Relaxed structures: InGaAs2

In InGaAs2, one As atom in 18 (next to 1 Ga and 3 In) was replaced by Si or Ge. All runs used one cell of 36 atoms, in which the atoms and the lattice relaxed.

Si substituting for As (next to 1 Ga and 3 In) in InGaAs2 (P3m1), 1 in 18, relaxed in PBEsol (VASP):
{"group": "R3m", "cell": {"a": 12.393, "c": 20.626}, "sites": [["As", "3a", 0, 0, 0.2695], ["As", "3a", 0, 0, 0.9367], ["As", "9b", 0.2215, 0.1107, 0.7608], ["As", "9b", 0.2219, 0.4437, 0.0926], ["As", "9b", 0.222, 0.444, 0.7594], ["As", "18c", 0.0021, 0.3338, 0.2698], ["Ga", "3a", 0, 0, 0.0559], ["Ga", "3a", 0, 0, 0.3888], ["Ga", "3a", 0, 0, 0.7202], ["Ga", "18c", 0.0014, 0.3339, 0.3891], ["In", "9b", 0.2156, 0.1078, 0.5536], ["In", "9b", 0.2217, 0.4433, 0.5553], ["In", "9b", 0.2222, 0.4444, 0.8872], ["Si", "3a", 0, 0, 0.6048]]}

Ge substituting for As (next to 1 Ga and 3 In) in InGaAs2 (P3m1), 1 in 18, spin-polarized, relaxed in PBEsol (VASP):
{"group": "R3m", "cell": {"a": 12.401, "c": 20.66}, "sites": [["As", "3a", 0, 0, 0.2692], ["As", "3a", 0, 0, 0.9366], ["As", "9b", 0.2218, 0.4436, 0.092], ["As", "9b", 0.222, 0.4441, 0.7594], ["As", "9b", 0.2222, 0.1111, 0.7612], ["As", "18c", 0.002, 0.3338, 0.2699], ["Ga", "3a", 0, 0, 0.0558], ["Ga", "3a", 0, 0, 0.3885], ["Ga", "3a", 0, 0, 0.7225], ["Ga", "18c", 0.0013, 0.334, 0.389], ["Ge", "3a", 0, 0, 0.6056], ["In", "9b", 0.2177, 0.1089, 0.5528], ["In", "9b", 0.2216, 0.4432, 0.5555], ["In", "9b", 0.2221, 0.4443, 0.8872]]}
